Relaxed structures: Mg2CdZnO4

In Mg2CdZnO4, every Cd atom was replaced by Cu, Ge or Hg. Each began in the structure of Mg2CdZnO4, and the atoms and the lattice relaxed within its symmetry.

Mg2CuZnO4 (P4mm), spin-polarized, unstable to distortion according to a learned potential, relaxed in PBE (VASP):
{"group": "P4mm", "cell": {"a": 3.027, "c": 8.53}, "sites": [["Cu", "1b", 0.5, 0.5, 0.2515], ["Mg", "1a", 0, 0, 0.4965], ["Mg", "1b", 0.5, 0.5, 0.7505], ["O", "1a", 0, 0, 0.2525], ["O", "1a", 0, 0, 0.7459], ["O", "1b", 0.5, 0.5, 0.501], ["O", "1b", 0.5, 0.5, 0.9995], ["Zn", "1a", 0, 0, 0.0026]]}

Mg2GeZnO4 (P4mm), unstable to distortion according to a learned potential, relaxed in PBE (VASP):
{"group": "P4mm", "cell": {"a": 3.015, "c": 10.498}, "sites": [["Ge", "1b", 0.5, 0.5, 0.2916], ["Mg", "1a", 0, 0, 0.5263], ["Mg", "1b", 0.5, 0.5, 0.7301], ["O", "1a", 0, 0, 0.3356], ["O", "1a", 0, 0, 0.7263], ["O", "1b", 0.5, 0.5, 0.5226], ["O", "1b", 0.5, 0.5, 0.9333], ["Zn", "1a", 0, 0, 0.9342]]}

Mg2HgZnO4 (P4mm), relaxed in r2SCAN (VASP):
{"group": "P4mm", "cell": {"a": 2.998, "c": 10.032}, "sites": [["Hg", "1b", 0.5, 0.5, 0.2234], ["Mg", "1a", 0, 0, 0.5111], ["Mg", "1b", 0.5, 0.5, 0.7348], ["O", "1a", 0, 0, 0.3073], ["O", "1a", 0, 0, 0.7549], ["O", "1b", 0.5, 0.5, 0.538], ["O", "1b", 0.5, 0.5, 0.9773], ["Zn", "1a", 0, 0, 0.9533]]}

Mg2CuZnO4 (P4mm), held on the lattice of Mg2CdZnO4, spin-polarized, relaxed in PBE (VASP):
{"group": "P4mm", "cell": {"a": 3.129, "c": 9.015}, "sites": [["Cu", "1b", 0.5, 0.5, 0.2524], ["Mg", "1a", 0, 0, 0.4952], ["Mg", "1b", 0.5, 0.5, 0.751], ["O", "1a", 0, 0, 0.2522], ["O", "1a", 0, 0, 0.7448], ["O", "1b", 0.5, 0.5, 0.4984], ["O", "1b", 0.5, 0.5, 0.9998], ["Zn", "1a", 0, 0, 0.0063]]}
